Relaxed structures: TiS2

In TiS2, one Ti atom in 9 was replaced by Na, Ag or Sn. All runs used one cell of 27 atoms, in which the atoms and the lattice relaxed.

Na substituting for Ti in TiS2 (P-3m1), 1 in 9, relaxed in r2SCAN+D3(BJ):
{"group": "R-3m", "cell": {"a": 10.331, "c": 16.752}, "sites": [["Na", "3a", 0, 0, 0], ["S", "18h", 0.0871, 0.5436, 0.7525], ["S", "18h", 0.1093, 0.2187, 0.4148], ["S", "18h", 0.1106, 0.5553, 0.4178], ["Ti", "6c", 0, 0, 0.3315], ["Ti", "18f", 0, 0.3299, 0]]}

Na substituting for Ti in TiS2 (P-3m1), 1 in 9, relaxed in rVV10:
{"group": "R-3m", "cell": {"a": 10.463, "c": 16.857}, "sites": [["Na", "3a", 0, 0, 0], ["S", "18h", 0.0872, 0.5436, 0.7529], ["S", "18h", 0.1095, 0.219, 0.4152], ["S", "18h", 0.1108, 0.5554, 0.4181], ["Ti", "6c", 0, 0, 0.3319], ["Ti", "18f", 0, 0.3293, 0]]}

Na substituting for Ti in TiS2 (P-3m1), 1 in 9, relaxed in r2SCAN+rVV10:
{"group": "R-3m", "cell": {"a": 10.356, "c": 16.848}, "sites": [["Na", "3a", 0, 0, 0], ["S", "18h", 0.0871, 0.5435, 0.752], ["S", "18h", 0.1094, 0.2188, 0.4143], ["S", "18h", 0.1107, 0.5554, 0.4173], ["Ti", "6c", 0, 0, 0.3316], ["Ti", "18f", 0, 0.3297, 0]]}

Ag substituting for Ti in TiS2 (P-3m1), 1 in 9, relaxed in r2SCAN+D3(BJ):
{"group": "R-3m", "cell": {"a": 10.245, "c": 17.069}, "sites": [["Ag", "3a", 0, 0, 0], ["S", "18h", 0.1002, 0.5501, 0.7503], ["S", "18h", 0.1101, 0.2201, 0.4158], ["S", "18h", 0.111, 0.5555, 0.4159], ["Ti", "6c", 0, 0, 0.3316], ["Ti", "18f", 0, 0.3343, 0]]}

Ag substituting for Ti in TiS2 (P-3m1), 1 in 9, relaxed in rVV10:
{"group": "R-3m", "cell": {"a": 10.386, "c": 17.036}, "sites": [["Ag", "3a", 0, 0, 0], ["S", "18h", 0.0971, 0.5486, 0.752], ["S", "18h", 0.11, 0.2199, 0.4165], ["S", "18h", 0.1108, 0.5554, 0.417], ["Ti", "6c", 0, 0, 0.3316], ["Ti", "18f", 0, 0.3336, 0]]}

Ag substituting for Ti in TiS2 (P-3m1), 1 in 9, relaxed in r2SCAN+rVV10:
{"group": "R-3m", "cell": {"a": 10.261, "c": 17.234}, "sites": [["Ag", "3a", 0, 0, 0], ["S", "18h", 0.1004, 0.5502, 0.7493], ["S", "18h", 0.11, 0.2201, 0.4153], ["S", "18h", 0.1111, 0.2221, 0.7486], ["Ti", "6c", 0, 0, 0.3314], ["Ti", "18f", 0, 0.3348, 0]]}

Sn substituting for Ti in TiS2 (P-3m1), 1 in 9, relaxed in r2SCAN+D3(BJ):
{"group": "R-3m", "cell": {"a": 10.328, "c": 17.181}, "sites": [["S", "18h", 0.0997, 0.5498, 0.7497], ["S", "18h", 0.1098, 0.2196, 0.4138], ["S", "18h", 0.1103, 0.5552, 0.4154], ["Sn", "3a", 0, 0, 0], ["Ti", "6c", 0, 0, 0.3282], ["Ti", "18f", 0, 0.3381, 0]]}

Sn substituting for Ti in TiS2 (P-3m1), 1 in 9, relaxed in rVV10:
{"group": "R-3m", "cell": {"a": 10.463, "c": 17.181}, "sites": [["S", "18h", 0.0971, 0.5485, 0.7506], ["S", "18h", 0.1095, 0.2189, 0.4146], ["S", "18h", 0.1102, 0.5551, 0.4167], ["Sn", "3a", 0, 0, 0], ["Ti", "6c", 0, 0, 0.3265], ["Ti", "18f", 0, 0.3392, 0]]}

Sn substituting for Ti in TiS2 (P-3m1), 1 in 9, relaxed in r2SCAN+rVV10:
{"group": "R-3m", "cell": {"a": 10.347, "c": 17.299}, "sites": [["S", "18h", 0.0997, 0.5499, 0.7492], ["S", "18h", 0.1098, 0.2197, 0.4133], ["S", "18h", 0.1103, 0.5552, 0.415], ["Sn", "3a", 0, 0, 0], ["Ti", "6c", 0, 0, 0.3282], ["Ti", "18f", 0, 0.3381, 0]]}

Sn substituting for Ti in TiS2 (P-3m1), 1 in 9, relaxed in HSE06+D3(BJ):
{"group": "R-3m", "cell": {"a": 10.172, "c": 16.703}, "sites": [["S", "18h", 0.0996, 0.5498, 0.7525], ["S", "18h", 0.11, 0.2199, 0.4162], ["S", "18h", 0.1101, 0.555, 0.4178], ["Sn", "3a", 0, 0, 0], ["Ti", "6c", 0, 0, 0.3288], ["Ti", "18f", 0, 0.3374, 0]]}
